HfReSe2Te2 (P-6m2)

HfReSe2Te2 was built from TiMoSe2Te2 (P-6m2; itself made from MoTe2 by substitution) by replacing Ti by Hf, then replacing Mo by Re.

Method
We optimised the atoms and lattice with plane-wave rVV10 in our DFT code, keeping the symmetry. We then ran the hybrid HSE06 (our DFT code) on the result. For comparison we relaxed it with r2SCAN+rVV10 (VASP) and BEEF-vdW (VASP).

Computing times, on virtual CPUs of a shared AMD EPYC server
Method | k-points | One run
rVV10 (our DFT code) | 11×11×3 | 42 s on 1 CPU
BEEF-vdW (VASP) | 11×11×3 | not given
r2SCAN+rVV10 (VASP) | 11×11×3 | not given
HSE06 (our DFT code) | 10×10×3 | 50 s on 8 CPUs
One run is the wall time to compute the 6-atom cell from scratch, at fixed geometry with those k-points, plus any analysis of its bands, orbitals and charges, which differs between methods.

A machine-learned potential finds that this structure, once disturbed, distorts and gains at least 14 meV per atom. rVV10: This metal's shear constants change too much with the k-mesh or smearing to give. HSE06 tends to make a metal's bands too wide and its moments too large, so a GGA is often nearer to measurement. BEEF-vdW is a GGA with nonlocal correlation for dispersion forces, fitted with surface chemistry in mind. The density of states is a broadened average over interpolated bands, and can be 20% or more from the value at the Fermi level itself. The geometry comes from the rVV10 functional, which tends to make lattice constants too large, by up to about 3%.

Structure
The crystal is hexagonal, P-6m2 (No. 187), with a = 3.664 Å, c = 13.419 Å. Its sites are Hf 1b (0, 0, 1/2); Se 2g (0, 0, 0.1130); Re 1e (2/3, 1/3, 0); Te 2i (2/3, 1/3, 0.3541).

Properties
Property | rVV10 | HSE06 | r2SCAN+rVV10 | BEEF-vdW
Formation energy (eV/atom) | −0.237 | n/a | −0.375 | −0.273
Volume per atom (Å³) | 26.00 | n/a | 25.30 | 26.63
Bulk modulus (GPa) | 39 | n/a | n/a | 24
Density of states at E_F (states/eV per atom) | 0.58 | 0.32 | 0.45 | 0.54
Highest phonon at Γ (cm⁻¹) | 235 | n/a | n/a | 242

It has no band gap in rVV10, and the states at the Fermi level are mainly Re d and Hf d. It has none in HSE06 either.